Relaxed structures: Ca2Mg4AsN3

In Ca2Mg4AsN3, one Ca atom in 6 (5-fold site) was replaced by Na, Zn or La. All runs used one cell of 30 atoms, in which the atoms and the lattice relaxed.

Ca2Mg4AsN3 (P1), relaxed in r2SCAN:
30
Lattice="3.787 -0.0563 6.4149 3.8398 -6.4791 0.026 5.5873 3.1657 -6.389" pbc="T T T"
Ca 7.387 -0.003 -3.154
Ca 9.675 -3.457 -3.083
Ca 3.991 -0.174 -3.109
N 3.779 -2.182 -1.459
N 5.624 1.014 -1.459
N 11.308 -2.269 -1.433
N 5.688 -5.417 -1.339
N 7.533 -2.22 -1.339
N 9.378 0.976 -1.339
Mg 7.486 -4.324 -1.168
Mg 9.331 -1.128 -1.168
Mg 3.888 -4.376 -0.859
Mg 5.733 -1.18 -0.859
Mg 7.578 2.016 -0.859
Mg 5.924 -5.553 0.835
Mg 7.769 -2.356 0.834
Mg 11.049 -2.119 0.777
Mg 3.519 -2.032 0.751
Mg 9.614 0.84 0.834
Mg 5.364 1.164 0.751
N 7.573 -4.374 1.628
N 9.418 -1.178 1.628
N 1.888 -1.091 1.602
As 3.824 -4.339 1.719
As 5.669 -1.143 1.719
As 7.514 2.053 1.719
Ca 3.644 0.028 3.235
Ca 5.933 -3.426 3.306
Ca 9.329 -3.255 3.261
Mg 5.588 -1.097 5.221

Ca2Mg4AsN3 (P1), relaxed in PBE:
30
Lattice="3.8128 -0.0639 6.4833 3.8862 -6.5215 0.0217 5.6269 3.1654 -6.4617" pbc="T T T"
Ca 4.049 -0.2 -3.162
Ca 7.442 -0.019 -3.206
Ca 9.786 -3.513 -3.141
N 11.396 -2.306 -1.458
N 3.808 -2.2 -1.48
N 5.659 1.008 -1.48
N 5.744 -5.457 -1.345
N 7.595 -2.249 -1.345
N 9.446 0.958 -1.345
Mg 7.559 -4.367 -1.237
Mg 9.41 -1.159 -1.237
Mg 3.928 -4.407 -0.868
Mg 5.779 -1.199 -0.868
Mg 7.63 2.009 -0.868
Mg 5.988 -5.598 0.835
Mg 7.839 -2.39 0.835
Mg 11.123 -2.148 0.779
Mg 3.535 -2.042 0.757
Mg 9.69 0.817 0.835
Mg 5.386 1.166 0.757
As 3.863 -4.37 1.745
N 7.646 -4.417 1.693
As 5.715 -1.162 1.745
N 9.497 -1.209 1.693
N 1.909 -1.103 1.672
As 7.566 2.046 1.745
Ca 6.01 -3.471 3.321
Ca 9.404 -3.291 3.278
Ca 3.667 0.023 3.256
Mg 5.634 -1.117 5.225

Na substituting for Ca (5-fold site) in Ca2Mg4AsN3 (P1), 1 in 6, spin-polarized, relaxed in r2SCAN:
30
Lattice="3.7764 -0.1321 6.4322 4.062 -6.4636 -0.0347 5.5775 2.9006 -6.4501" pbc="T T T"
Ca 7.441 -0.079 -3.365
Na 10.067 -3.809 -3.275
Ca 5.758 -3.256 -3.17
Ca 4.088 -0.376 -3.023
Mg 9.378 -1.448 -1.588
N 11.478 -2.497 -1.455
N 3.993 -2.319 -1.5
N 9.25 0.709 -1.461
N 5.871 -5.472 -1.407
Mg 7.754 -4.446 -1.448
N 5.582 0.821 -1.416
N 7.587 -2.404 -1.342
Mg 4.103 -4.433 -0.856
Mg 5.897 -1.292 -0.881
Mg 7.469 1.821 -0.917
Mg 11.075 -2.295 0.649
Mg 3.626 -2.104 0.605
Mg 9.47 0.444 0.718
Mg 5.278 1.03 0.728
Mg 6.176 -5.588 0.798
Mg 7.907 -2.557 0.789
N 1.914 -1.222 1.233
N 7.784 -4.53 1.714
N 9.509 -1.431 1.715
As 5.769 -1.3 1.708
As 7.518 1.836 1.749
As 3.976 -4.407 1.78
Ca 3.824 -0.052 3.325
Ca 6.216 -3.573 3.36
Mg 5.484 -1.198 5.442

Na substituting for Ca (5-fold site) in Ca2Mg4AsN3 (P1), 1 in 6, spin-polarized, relaxed in PBE:
30
Lattice="3.8049 -0.1533 6.4894 4.1323 -6.5399 -0.0385 5.6192 2.8969 -6.517" pbc="T T T"
Ca 7.535 -0.073 -3.46
Na 10.179 -3.878 -3.315
Ca 5.856 -3.291 -3.201
Ca 4.149 -0.425 -3.041
Mg 9.448 -1.501 -1.627
Mg 7.844 -4.543 -1.476
N 11.594 -2.567 -1.477
N 4.098 -2.382 -1.543
N 9.284 0.665 -1.483
N 5.94 -5.556 -1.418
N 5.613 0.798 -1.426
N 7.674 -2.492 -1.338
Mg 4.181 -4.488 -0.861
Mg 5.996 -1.329 -0.892
Mg 7.513 1.808 -0.935
Mg 11.18 -2.364 0.638
Mg 3.664 -2.12 0.557
Mg 9.507 0.374 0.715
Mg 5.311 1.008 0.731
Mg 6.263 -5.67 0.809
Mg 7.996 -2.643 0.799
N 1.923 -1.257 1.213
N 9.606 -1.497 1.74
As 5.826 -1.356 1.73
N 7.882 -4.626 1.751
As 4.041 -4.44 1.798
As 7.568 1.809 1.772
Ca 3.897 -0.04 3.346
Ca 6.317 -3.649 3.401
Mg 5.46 -1.221 5.504

Zn substituting for Ca (5-fold site) in Ca2Mg4AsN3 (P1), 1 in 6, relaxed in r2SCAN:
30
Lattice="3.7649 0.0307 6.3777 3.7405 -6.575 -0.0169 5.6066 3.2689 -6.3384" pbc="T T T"
Zn 9.657 -3.496 -4.516
Ca 7.095 0.411 -3.245
Ca 5.397 -3.257 -3.016
Ca 3.856 -0.298 -2.881
Mg 9.299 -1.961 -1.899
Mg 7.62 -4.361 -1.468
N 9.281 1.377 -1.359
N 5.662 -5.333 -1.266
N 3.791 -2.246 -1.347
N 5.673 1.021 -1.308
N 7.478 -2.327 -1.186
N 11.281 -2.095 -1.242
Mg 7.464 2.341 -0.9
Mg 3.82 -4.402 -0.789
Mg 5.826 -1.167 -0.806
Mg 1.491 -0.746 -0.679
Mg 8.904 0.319 0.419
Mg 3.557 -1.959 0.718
Mg 6.082 -5.171 0.83
Mg 5.398 1.219 0.815
Mg 7.743 -2.449 0.906
Mg 10.891 -1.965 0.871
N 2.063 -0.77 1.429
N 7.668 -4.345 1.805
As 5.662 -1.112 1.756
N 9.292 -1.145 1.837
As 3.751 -4.331 1.901
As 7.584 2.137 1.876
Ca 3.592 0.212 3.251
Ca 5.58 -3.068 3.792

Zn substituting for Ca (5-fold site) in Ca2Mg4AsN3 (P1), 1 in 6, relaxed in PBE:
30
Lattice="3.8004 0.0306 6.4339 3.7773 -6.6344 -0.0176 5.6487 3.2903 -6.3879" pbc="T T T"
Zn 9.741 -3.513 -4.528
Ca 7.124 0.418 -3.301
Ca 3.887 -0.34 -2.905
Mg 9.386 -2.003 -1.908
Mg 7.703 -4.418 -1.495
N 3.844 -2.285 -1.377
N 9.362 1.387 -1.354
N 5.711 -5.364 -1.274
N 5.733 1.008 -1.327
N 7.563 -2.376 -1.177
N 11.381 -2.12 -1.241
Mg 7.531 2.355 -0.907
Mg 3.851 -4.439 -0.794
Mg 5.902 -1.202 -0.819
Mg 1.445 -0.702 -0.66
Mg 8.964 0.295 0.42
Mg 3.576 -1.951 0.692
Mg 6.141 -5.178 0.834
Mg 5.448 1.209 0.81
Mg 7.828 -2.494 0.92
Mg 10.987 -1.994 0.892
N 2.087 -0.748 1.443
N 7.76 -4.401 1.826
As 5.712 -1.143 1.773
As 3.788 -4.34 1.931
N 9.374 -1.164 1.867
As 7.654 2.134 1.915
Ca 3.614 0.222 3.25
Ca 9.235 -3.289 3.391
Ca 5.603 -3.068 3.874

La substituting for Ca (5-fold site) in Ca2Mg4AsN3 (P1), 1 in 6, spin-polarized, relaxed in r2SCAN:
30
Lattice="3.9503 -0.013 6.6369 3.7125 -6.5555 0.1571 5.5411 3.4136 -6.4157" pbc="T T T"
La 9.725 -3.462 -2.973
Ca 7.465 -0.043 -2.327
N 3.689 -2.183 -1.691
N 5.351 1.009 -1.561
N 5.485 -5.394 -1.204
Mg 7.245 -4.283 -1.234
N 7.494 -2.151 -1.203
N 11.463 -2.006 -1.091
N 9.676 0.947 -1.019
Mg 1.892 -1.079 -0.869
Mg 5.343 -1.297 -0.764
Mg 8.292 2.496 -0.782
Mg 3.769 -4.122 -0.702
Mg 9.494 -1.148 -0.645
Mg 5.439 1.339 0.579
Mg 7.592 -2.358 0.907
Mg 5.875 -5.404 0.961
Mg 11.192 -1.981 1.146
Mg 9.737 0.853 1.081
N 1.622 -0.892 1.249
N 9.333 -1.209 1.581
Mg 3.29 -1.84 1.696
N 7.55 -4.295 1.786
As 5.609 -0.983 1.77
As 7.616 2.173 1.8
As 3.7 -4.284 1.959
Ca 9.203 -3.03 3.234
Ca 7.792 -0.154 3.445
Ca 4.127 0.661 3.473
Ca 5.762 -3.22 3.688

La substituting for Ca (5-fold site) in Ca2Mg4AsN3 (P1), 1 in 6, spin-polarized, relaxed in PBE:
30
Lattice="3.9823 -0.0172 6.686 3.7403 -6.6117 0.1637 5.5719 3.4423 -6.4568" pbc="T T T"
Ca 3.886 -0.15 -3.211
La 9.792 -3.496 -2.995
Ca 7.501 -0.056 -2.324
N 3.712 -2.204 -1.712
N 5.398 1.051 -1.604
Mg 7.277 -4.308 -1.285
N 5.519 -5.443 -1.195
N 7.536 -2.165 -1.204
N 11.539 -2.041 -1.096
N 9.742 0.948 -1.015
Mg 1.904 -1.079 -0.867
Mg 5.373 -1.355 -0.754
Mg 8.354 2.514 -0.772
Mg 3.791 -4.155 -0.696
Mg 9.564 -1.175 -0.649
Mg 5.469 1.361 0.559
Mg 7.638 -2.393 0.914
Mg 5.935 -5.439 0.981
Mg 9.811 0.843 1.104
Mg 11.27 -2.007 1.176
N 1.631 -0.892 1.273
N 9.391 -1.233 1.605
Mg 3.311 -1.853 1.726
N 7.612 -4.33 1.828
As 5.654 -0.979 1.787
As 7.664 2.179 1.838
As 3.731 -4.322 1.993
Ca 9.249 -3.057 3.243
Ca 4.17 0.673 3.5
Ca 5.802 -3.241 3.722
